Relaxed structures: ZrSn2S2Se4

Sheets with different numbers of layers were taken from layered ZrSn2S2Se4, stacked as in the bulk. Each sheet stands free in vacuum, and its atoms and in-plane lattice relaxed.

ZrSn2S2Se4 (Cm), relaxed in rVV10 (our DFT code):
{"group": "Cm", "cell": {"a": 14.076, "b": 3.828, "c": 8.873, "beta": 102.15}, "sites": [["S", "2a", 0.143, 0, 0.5226], ["S", "2a", 0.4746, 0, 0.1969], ["Se", "2a", 0.0292, 0.5, 0.8084], ["Se", "2a", 0.1917, 0, 0.1227], ["Se", "2a", 0.2951, 0.5, 0.8694], ["Se", "2a", 0.3691, 0.5, 0.4651], ["Sn", "2a", 0.173, 0.5, 0.3349], ["Sn", "2a", 0.3348, 0, 0.668], ["Zr", "2a", 0.4894, 0.5, 0.012]]}

A sheet of ZrSn2S2Se4 (Cm), 1 layer, relaxed in HSE06+D3 (VASP):
9
Lattice="9.9964 -0.0098 0 -0.6971 3.6773 0 0 0 16.3377" pbc="T T F"
Se 5.072 2.866 6.531
Se 2.066 0.392 6.581
Se 8.656 1.641 6.702
Sn 2.896 2.454 8.044
Sn 6.436 1.22 8.141
Zr 0.012 0.002 8.39
S 4.236 0.803 9.489
S 0.785 2.053 9.656
Se 7.038 3.239 9.81

A sheet of ZrSn2S2Se4 (Cm), 1 layer, relaxed in rVV10 (our DFT code):
9
Lattice="10.1965 -0.0096 0 -0.7109 3.7502 0 0 0 16.3377" pbc="T T F"
Se 5.184 2.925 6.418
Se 2.026 0.384 6.567
Se 8.886 1.684 6.722
Sn 2.978 2.507 7.975
Sn 6.591 1.249 8.086
Zr 0.003 0.001 8.522
S 4.332 0.821 9.477
S 0.786 2.092 9.726
Se 7.157 3.299 9.851

A sheet of ZrSn2S2Se4 (Cm), 1 layer, relaxed in r2SCAN+D3(BJ) (our DFT code):
9
Lattice="10.0159 -0.0139 0 -0.7 3.6925 0 0 0 16.3377" pbc="T T F"
Se 5.078 2.875 6.523
Se 2.071 0.393 6.574
Se 8.67 1.643 6.696
Sn 2.897 2.462 8.049
Sn 6.446 1.222 8.14
Zr 0.007 0.001 8.39
S 4.248 0.805 9.505
S 0.79 2.062 9.653
Se 7.056 3.25 9.815

A sheet of ZrSn2S2Se4 (Cm), 2 layers, relaxed in HSE06+D3 (VASP):
18
Lattice="9.9979 -0.0091 0 -0.6969 3.6765 0 0 0 22.383" pbc="T T F"
Se 2.043 0.387 6.434
Se 5.028 2.857 6.388
Se 8.616 1.633 6.534
Sn 2.856 2.446 7.915
Sn 6.398 1.213 7.99
Zr 9.275 3.662 8.213
S 4.199 0.796 9.355
S 0.734 2.043 9.496
Se 7.008 3.233 9.646
Se 2.018 0.382 12.748
Se 8.334 1.58 12.781
Se 4.891 2.831 12.879
Sn 9.143 3.637 14.264
Sn 2.682 2.413 14.353
Zr 6.254 1.186 14.55
S 0.482 1.996 15.708
S 7.018 3.235 15.834
Se 3.998 0.758 16.008

A sheet of ZrSn2S2Se4 (Cm), 2 layers, relaxed in rVV10 (our DFT code):
18
Lattice="10.2354 -0.0039 0 -0.7115 3.7535 0 0 0 22.383" pbc="T T F"
Se 5.166 2.924 6.431
Se 2.059 0.39 6.54
Se 8.872 1.682 6.641
Sn 2.959 2.505 8.01
Sn 6.583 1.248 8.081
Zr 9.5 3.745 8.393
S 4.313 0.818 9.51
S 0.719 2.081 9.656
Se 7.19 3.307 9.809
Se 2.078 0.394 12.543
Se 8.468 1.605 12.637
Se 5.029 2.898 12.752
Sn 9.379 3.722 14.094
Sn 2.76 2.467 14.205
Zr 6.373 1.208 14.514
S 0.485 2.036 15.598
S 7.144 3.298 15.745
Se 4.079 0.773 15.938

A sheet of ZrSn2S2Se4 (Cm), 2 layers, relaxed in r2SCAN+D3(BJ) (our DFT code):
18
Lattice="10.0214 -0.0126 0 -0.6998 3.6919 0 0 0 22.383" pbc="T T F"
Se 2.051 0.389 6.513
Se 5.032 2.866 6.463
Se 8.633 1.637 6.608
Sn 2.859 2.454 8.009
Sn 6.41 1.215 8.069
Zr 9.292 3.674 8.291
S 4.213 0.799 9.459
S 0.732 2.051 9.578
Se 7.028 3.245 9.73
Se 2.021 0.383 12.667
Se 8.367 1.586 12.69
Se 4.891 2.839 12.779
Sn 9.16 3.649 14.197
Sn 2.686 2.421 14.28
Zr 6.264 1.187 14.444
S 0.485 2.004 15.651
S 7.029 3.245 15.738
Se 4.023 0.763 15.931
